Relaxed structures: TiRuO4

Films of TiRuO4 with (100) faces were cut to different thicknesses. Each has the bulk's composition, and bare surfaces. Indices refer to the conventional cell of the ordered crystal (Cmmm). On the tetragonal axes of the simpler crystal in which Ti and Ru aren't told apart, (100) is of the type {110}. The in-plane lattice was held at the bulk's, and all atoms relaxed.

TiRuO4 (Cmmm), relaxed in PBEsol (Quantum ESPRESSO):
{"group": "Cmmm", "cell": {"a": 6.442, "b": 6.467, "c": 3.007}, "sites": [["O", "4g", 0.1939, 0.5, 0], ["O", "4j", 0, 0.1926, 0.5], ["Ru", "2a", 0, 0, 0], ["Ti", "2c", 0, 0.5, 0.5]]}

The (100) surface of TiRuO4 (Cmmm), 6.4 Å film, relaxed in PBEsol (Quantum ESPRESSO):
12
Lattice="6.467 0 0 0 3.0064 0 0 0 18.717" pbc="T T F"
O 0 0 6.414
Ti 0 1.503 7.454
O 2.006 1.503 7.722
O 4.461 1.503 7.722
Ru 3.234 0 7.984
O 0 0 8.9
O 3.234 0 9.817
Ru 0 0 10.733
O 1.227 1.503 10.995
O 5.24 1.503 10.995
Ti 3.234 1.503 11.263
O 3.234 0 12.303

The (100) surface of TiRuO4 (Cmmm), 9.7 Å film, relaxed in PBEsol (Quantum ESPRESSO):
18
Lattice="6.467 0 0 0 3.0064 0 0 0 21.9375" pbc="T T F"
O 0 0 6.552
Ti 0 1.503 7.606
O 2.024 1.503 7.665
O 4.443 1.503 7.665
Ru 3.234 0 7.831
O 0 0 9.049
O 3.234 0 9.716
Ru 0 0 10.969
O 1.271 1.503 10.969
Ti 3.234 1.503 10.969
O 5.196 1.503 10.969
O 3.234 0 12.222
O 0 0 12.889
Ru 3.234 0 14.106
Ti 0 1.503 14.331
O 2.024 1.503 14.273
O 4.443 1.503 14.273
O 0 0 15.386

The (100) surface of TiRuO4 (Cmmm), 12.9 Å film, relaxed in PBEsol (Quantum ESPRESSO):
24
Lattice="6.467 0 0 0 3.0064 0 0 0 25.158" pbc="T T F"
O 0 0 6.441
Ti 0 1.503 7.494
O 2.016 1.503 7.711
O 4.451 1.503 7.711
Ru 3.234 0 7.923
O 0 0 8.924
O 3.234 0 9.783
Ru 0 0 10.8
O 1.254 1.503 10.933
O 5.213 1.503 10.933
Ti 3.234 1.503 11.125
O 3.234 0 12.29
O 0 0 12.868
Ti 0 1.503 14.033
O 1.98 1.503 14.225
O 4.487 1.503 14.225
Ru 3.234 0 14.358
O 0 0 15.375
O 3.234 0 16.234
Ru 0 0 17.235
O 1.218 1.503 17.447
O 5.249 1.503 17.447
Ti 3.234 1.503 17.664
O 3.234 0 18.717
